Orthorhombic GaAl3AsP2Sb from first principles

GaAl3AsP2Sb was derived from GaAl3As3Sb (Amm2; itself made from AlAs by substitution) by replacing 66.7% of the As by P in an ordered pattern.

How was it computed?
The geometry is from HSE06 (our DFT code, 420 eV cutoff) under symmetry constraints. Single-point runs followed with LDA+SOC (VASP). Values from r2SCAN (our DFT code) follow a separate relaxation.

Computing times, on virtual CPUs of a shared AMD EPYC server
Method | k-points | One run
HSE06 (our DFT code) | 6×4×4 | 64 s on 2 CPUs
r2SCAN (our DFT code) | 6×4×4 | 49 s on 1 CPU
LDA+SOC (VASP) | 6×4×4 | not given
LAK (VASP) | 6×4×4 | not given
HISS (our DFT code) | 4×3×3 | 68 s on 1 CPU
One run is the wall time to compute the 8-atom cell from scratch, at fixed geometry with those k-points, plus any analysis of its bands, orbitals and charges, which differs between methods. Semilocal runs correct the energies, forces and stresses of HISS (our DFT code) for a coarse k-mesh, and a single run's time leaves them out.

The formation energy's elemental references include orthorhombic P.

Where are the atoms?
The crystal is orthorhombic (Amm2). Its primitive cell in JSON:
{"lattice_angstrom": [[4.0285, 0.0, 0.0], [0.0, 4.0308, 5.7027], [0.0, -4.0308, 5.7027]], "species": ["Al", "Al", "Al", "Ga", "P", "P", "As", "Sb"], "fractional": [[0.0, 0.5178, 0.0003], [0.5, 0.9845, 0.9845], [0.0, 0.0003, 0.5178], [0.5, 0.4976, 0.4976], [0.5, 0.6236, 0.1254], [0.5, 0.1254, 0.6236], [0.0, 0.6261, 0.6261], [0.0, 0.1248, 0.1248]]}

What does the calculation predict?
Band gap (eV): HSE06 gives 1.00, r2SCAN gives 0.64, LDA+SOC gives 0.09
Formation energy (eV/atom): HSE06 gives −0.488, r2SCAN gives −0.486
Volume per atom (Å³): HSE06 gives 23.15, r2SCAN gives 23.15
Harmonic-mean electron mass (m_e): r2SCAN gives 0.137

In HSE06 the gap is direct. The hybrid HISS in our DFT code disagrees on the band gap, giving 1.37 eV. PBEsol in our DFT code disagrees on the formation energy, giving −0.335 eV/atom.

What is known of its stability?
At 0 K, HSE06 finds no imaginary vibration at the zone centre.